Relaxed structures: ZrPtS2Se2

Sheets with different numbers of (100) layers were taken from layered ZrPtS2Se2, stacked as in the bulk. Indices refer to the conventional cell of the ordered crystal (Pm). Each sheet stands free in vacuum, and its atoms and in-plane lattice relaxed.

ZrPtS2Se2 (Pm), relaxed in r2SCAN+D3(BJ) (VASP):
{"group": "Pm", "cell": {"a": 5.953, "b": 3.672, "c": 6.039, "beta": 91.97}, "sites": [["Pt", "1a", 0.007, 0, 0.0193], ["S", "1a", 0.229, 0, 0.6894], ["S", "1b", 0.2566, 0.5, 0.1455], ["Se", "1a", 0.7211, 0, 0.3275], ["Se", "1b", 0.7707, 0.5, 0.8532], ["Zr", "1b", 0.0155, 0.5, 0.4652]]}

A sheet of ZrPtS2Se2 (Pm), 1 layer, relaxed in r2SCAN+D3(BJ) (VASP):
6
Lattice="3.6604 0 0 0 6.0655 0 0 0 16.2706" pbc="T T F"
Se 0 4.037 6.538
Se 1.83 0.839 6.837
Pt 0 5.95 8.244
Zr 1.83 3.248 8.299
S 0 1.923 9.543
S 1.83 5.233 9.744

A sheet of ZrPtS2Se2 (Pm), 2 layers, relaxed in r2SCAN+D3(BJ) (VASP):
12
Lattice="3.6665 0 0 0 6.0512 0 0 0 22.1826" pbc="T T F"
Se 0 4.026 6.512
Se 1.833 0.842 6.798
Pt 0 5.937 8.209
Zr 1.833 3.237 8.269
S 0 1.924 9.533
S 1.833 5.229 9.695
Se 0 4.246 12.479
Se 1.833 1.071 12.784
Pt 0 0.117 14.186
Zr 1.833 3.475 14.24
S 0 2.154 15.484
S 1.833 5.452 15.689
